Relaxed structures: Nb

Hydrostatic pressure was applied to Nb. The atoms and the lattice relaxed at each pressure.

Nb (Fddd), relaxed in PBEsol (our DFT code):
{"group": "Fddd", "origin": 2, "cell": {"a": 2.733, "b": 5.338, "c": 9.782}, "sites": [["Nb", "8b", 0.125, 0.125, 0.625]]}

Nb (Fddd), relaxed in GAM (VASP):
{"group": "Fddd", "origin": 2, "cell": {"a": 2.819, "b": 5.336, "c": 9.863}, "sites": [["Nb", "8b", 0.125, 0.125, 0.625]]}

Nb (Fddd), relaxed in AM05 (VASP):
{"group": "Fddd", "origin": 2, "cell": {"a": 2.747, "b": 5.345, "c": 9.809}, "sites": [["Nb", "8b", 0.125, 0.125, 0.625]]}

Nb (Fddd), relaxed in HISS (our DFT code):
{"group": "Fddd", "origin": 2, "cell": {"a": 2.698, "b": 5.442, "c": 9.925}, "sites": [["Nb", "8b", 0.125, 0.125, 0.625]]}

Nb (Fddd), relaxed in optB88-vdW (CP2K):
{"group": "Fddd", "origin": 2, "cell": {"a": 2.755, "b": 5.396, "c": 9.888}, "sites": [["Nb", "8b", 0.125, 0.125, 0.625]]}

Nb (Fddd), at 3 GPa, relaxed in PBEsol (our DFT code):
{"group": "Fddd", "origin": 2, "cell": {"a": 2.719, "b": 5.312, "c": 9.721}, "sites": [["Nb", "8b", 0.125, 0.125, 0.625]]}

Nb (Fddd), at 3 GPa, relaxed in r2SCAN (GPAW):
{"group": "Fddd", "origin": 2, "cell": {"a": 2.735, "b": 5.363, "c": 9.829}, "sites": [["Nb", "8b", 0.125, 0.125, 0.625]]}

Nb (Fddd), at 3 GPa, relaxed in HSE06 (our DFT code):
{"group": "Fddd", "origin": 2, "cell": {"a": 2.701, "b": 5.368, "c": 9.857}, "sites": [["Nb", "8b", 0.125, 0.125, 0.625]]}

Nb (Fddd), at 3 GPa, relaxed in optB88-vdW (CP2K):
{"group": "Fddd", "origin": 2, "cell": {"a": 2.741, "b": 5.368, "c": 9.82}, "sites": [["Nb", "8b", 0.125, 0.125, 0.625]]}

Nb (Fddd), at 6 GPa, relaxed in PBEsol (our DFT code):
{"group": "Fddd", "origin": 2, "cell": {"a": 2.706, "b": 5.288, "c": 9.662}, "sites": [["Nb", "8b", 0.125, 0.125, 0.625]]}

Nb (Fddd), at 6 GPa, relaxed in r2SCAN (GPAW):
{"group": "Fddd", "origin": 2, "cell": {"a": 2.722, "b": 5.335, "c": 9.768}, "sites": [["Nb", "8b", 0.125, 0.125, 0.625]]}

Nb (Fddd), at 6 GPa, relaxed in HSE06 (our DFT code):
{"group": "Fddd", "origin": 2, "cell": {"a": 2.691, "b": 5.337, "c": 9.8}, "sites": [["Nb", "8b", 0.125, 0.125, 0.625]]}

Nb (Fddd), at 6 GPa, relaxed in optB88-vdW (CP2K):
{"group": "Fddd", "origin": 2, "cell": {"a": 2.728, "b": 5.342, "c": 9.756}, "sites": [["Nb", "8b", 0.125, 0.125, 0.625]]}

Nb (Fddd), at 9 GPa, relaxed in PBEsol (our DFT code):
{"group": "Fddd", "origin": 2, "cell": {"a": 2.693, "b": 5.264, "c": 9.61}, "sites": [["Nb", "8b", 0.125, 0.125, 0.625]]}

Nb (Fddd), at 9 GPa, relaxed in GAM (VASP):
{"group": "Fddd", "origin": 2, "cell": {"a": 2.77, "b": 5.258, "c": 9.703}, "sites": [["Nb", "8b", 0.125, 0.125, 0.625]]}

Nb (Fddd), at 9 GPa, relaxed in AM05 (VASP):
{"group": "Fddd", "origin": 2, "cell": {"a": 2.709, "b": 5.273, "c": 9.637}, "sites": [["Nb", "8b", 0.125, 0.125, 0.625]]}

Nb (Fddd), at 9 GPa, relaxed in r2SCAN (GPAW):
{"group": "Fddd", "origin": 2, "cell": {"a": 2.71, "b": 5.31, "c": 9.711}, "sites": [["Nb", "8b", 0.125, 0.125, 0.625]]}

Nb (Fddd), at 9 GPa, relaxed in HSE06 (our DFT code):
{"group": "Fddd", "origin": 2, "cell": {"a": 2.681, "b": 5.306, "c": 9.746}, "sites": [["Nb", "8b", 0.125, 0.125, 0.625]]}

Nb (Fddd), at 9 GPa, relaxed in HISS (our DFT code):
{"group": "Fddd", "origin": 2, "cell": {"a": 2.667, "b": 5.353, "c": 9.751}, "sites": [["Nb", "8b", 0.125, 0.125, 0.625]]}

Nb (Fddd), at 9 GPa, relaxed in optB88-vdW (CP2K):
{"group": "Fddd", "origin": 2, "cell": {"a": 2.715, "b": 5.316, "c": 9.699}, "sites": [["Nb", "8b", 0.125, 0.125, 0.625]]}
